Relaxed structures: Sc5NCl8

One point defect at a time was put into Sc5NCl8: Sc vacancy (6-fold site); Sc vacancy (12-fold site). The perfect cell has 28 atoms. Its lattice was held, and the atoms relaxed.

Sc5NCl8 (C2/m), relaxed in r2SCAN:
{"group": "C2/m", "cell": {"a": 17.92, "b": 3.495, "c": 12.042, "beta": 130.18}, "sites": [["Cl", "4i", 0.0255, 0, 0.234], ["Cl", "4i", 0.1316, 0.5, 0.1065], ["Cl", "4i", 0.172, 0.5, 0.834], ["Cl", "4i", 0.1974, 0.5, 0.5615], ["N", "2c", 0, 0, 0.5], ["Sc", "2a", 0, 0, 0], ["Sc", "4i", 0.0103, 0.5, 0.3882], ["Sc", "4i", 0.157, 0, 0.6678]]}

Sc5NCl8 (C2/m), relaxed in PBEsol:
{"group": "C2/m", "cell": {"a": 17.767, "b": 3.442, "c": 11.938, "beta": 130.3}, "sites": [["Cl", "4i", 0.0243, 0, 0.2328], ["Cl", "4i", 0.1327, 0.5, 0.109], ["Cl", "4i", 0.1728, 0.5, 0.8348], ["Cl", "4i", 0.197, 0.5, 0.5597], ["N", "2c", 0, 0, 0.5], ["Sc", "2a", 0, 0, 0], ["Sc", "4i", 0.0098, 0.5, 0.3873], ["Sc", "4i", 0.1576, 0, 0.6679]]}

A neutral Sc vacancy (6-fold site) in Sc5NCl8 (C2/m), 28-atom cell, spin-polarized, relaxed in r2SCAN:
{"group": "P-1", "cell": {"a": 6.99, "b": 9.129, "c": 9.439, "alpha": 95.07, "beta": 100.67, "gamma": 101.04}, "sites": [["Cl", "2i", 0.0679, 0.8327, 0.4402], ["Cl", "2i", 0.0788, 0.4845, 0.8323], ["Cl", "2i", 0.111, 0.2007, 0.2445], ["Cl", "2i", 0.2494, 0.8466, 0.1152], ["Cl", "2i", 0.2688, 0.1539, 0.8852], ["Cl", "2i", 0.3927, 0.8085, 0.7639], ["Cl", "2i", 0.4185, 0.5104, 0.1652], ["Cl", "2i", 0.4296, 0.164, 0.5553], ["N", "2i", 0.2481, 0.5021, 0.5017], ["Sc", "1d", 0.5, 0, 0], ["Sc", "2i", 0.0569, 0.6355, 0.6165], ["Sc", "2i", 0.2498, 0.658, 0.324], ["Sc", "2i", 0.2597, 0.3434, 0.6774], ["Sc", "2i", 0.4319, 0.3658, 0.3846]]}

A neutral Sc vacancy (6-fold site) in Sc5NCl8 (C2/m), 28-atom cell, spin-polarized, relaxed in PBEsol (doubtful):
{"group": "P-1", "cell": {"a": 6.885, "b": 9.049, "c": 9.338, "alpha": 95.0, "beta": 100.62, "gamma": 100.97}, "sites": [["Cl", "2i", 0.0684, 0.8344, 0.4412], ["Cl", "2i", 0.0793, 0.4852, 0.8341], ["Cl", "2i", 0.1102, 0.2, 0.2428], ["Cl", "2i", 0.2484, 0.8467, 0.1165], ["Cl", "2i", 0.2675, 0.1543, 0.8844], ["Cl", "2i", 0.3929, 0.8091, 0.7642], ["Cl", "2i", 0.4185, 0.5114, 0.1649], ["Cl", "2i", 0.4294, 0.1642, 0.5556], ["N", "2i", 0.2505, 0.5024, 0.5022], ["Sc", "1d", 0.5, 0, 0], ["Sc", "2i", 0.0581, 0.6358, 0.6172], ["Sc", "2i", 0.248, 0.6583, 0.3241], ["Sc", "2i", 0.2576, 0.3434, 0.6775], ["Sc", "2i", 0.4319, 0.3644, 0.383]]}

A neutral Sc vacancy (12-fold site) in Sc5NCl8 (C2/m), 28-atom cell, spin-polarized, relaxed in r2SCAN (doubtful: the result may have an error that comes from the set-up or the analysis):
27
Lattice="0 -6.9898 0 8.9601 -1.7475 -0.0088 1.1993 1.7475 9.1983" pbc="T T T"
Sc 8.959 -5.333 0.017
Cl 1.629 -5.238 1.021
Cl 1.543 -1.749 0.959
Cl 4.65 -3.502 1.491
Cl 4.619 -6.985 1.55
Cl 7.583 -5.262 2.19
Cl 7.623 -1.736 2.2
Sc 3.463 -1.798 2.926
Sc 3.573 -5.203 3.037
Sc 6.168 -7.05 3.603
Sc 6.14 -3.446 3.591
Cl 2.047 0.007 4.034
Cl 1.991 -3.504 4.051
N 4.904 -1.706 4.419
N 5.125 -5.275 4.646
Cl 8.045 -7.006 5.195
Cl 8.042 -3.485 5.167
Sc 4.043 -3.445 5.623
Sc 4.039 -0.056 5.657
Sc 6.652 -5.231 6.225
Cl 2.561 -5.221 6.988
Cl 2.565 -1.766 7.016
Cl 5.554 -3.478 7.577
Cl 5.55 -0.001 7.595
Cl 8.566 -5.243 8.221
Cl 8.762 -1.745 8.325
Sc 1.225 -5.149 9.188

A neutral Sc vacancy (12-fold site) in Sc5NCl8 (C2/m), 28-atom cell, spin-polarized, relaxed in PBEsol (doubtful):
27
Lattice="0 -6.8845 0 8.8833 -1.7211 -0.0176 1.1799 1.7211 9.1023" pbc="T T T"
Sc 8.876 -5.151 0.001
Cl 1.53 -5.163 0.979
Cl 1.553 -1.722 0.958
Cl 4.578 -6.875 1.493
Cl 4.579 -3.451 1.491
Cl 7.524 -5.166 2.132
Cl 7.542 -1.72 2.137
Sc 3.443 -1.723 2.92
Sc 3.538 -5.162 3.017
Sc 6.091 -6.937 3.549
Sc 6.09 -3.39 3.547
Cl 1.989 -3.451 4.018
Cl 1.99 0.009 4.017
N 4.889 -1.72 4.399
N 5.074 -5.164 4.588
Cl 7.983 -6.901 5.108
Cl 7.985 -3.428 5.104
Sc 4.011 -3.39 5.583
Sc 4.009 -0.051 5.584
Sc 6.594 -5.163 6.144
Cl 2.538 -5.158 6.948
Cl 2.542 -1.725 6.965
Cl 5.52 -3.429 7.516
Cl 5.515 -0.012 7.517
Cl 8.555 -5.164 8.143
Cl 8.602 -1.72 8.167
Sc 1.197 1.708 9.088
